Relaxed structures: MgSnO2

In MgSnO2, every Sn atom was replaced by Cu, Ge or Pb. Each began in the structure of MgSnO2, and the atoms and the lattice relaxed within its symmetry.

MgCuO2 (P4mm), held on the lattice of MgSnO2, relaxed in rev-vdW-DF2 (VASP):
{"group": "P4mm", "cell": {"a": 3.93, "c": 13.651}, "sites": [["Cu", "1a", 0, 0, 0.0597], ["Cu", "1a", 0, 0, 0.5858], ["Cu", "1b", 0.5, 0.5, 0.6204], ["Mg", "1a", 0, 0, 0.3274], ["Mg", "1b", 0.5, 0.5, 0.0578], ["Mg", "1b", 0.5, 0.5, 0.3507], ["O", "2c", 0, 0.5, 0.0575], ["O", "2c", 0, 0.5, 0.3378], ["O", "2c", 0, 0.5, 0.6038]]}
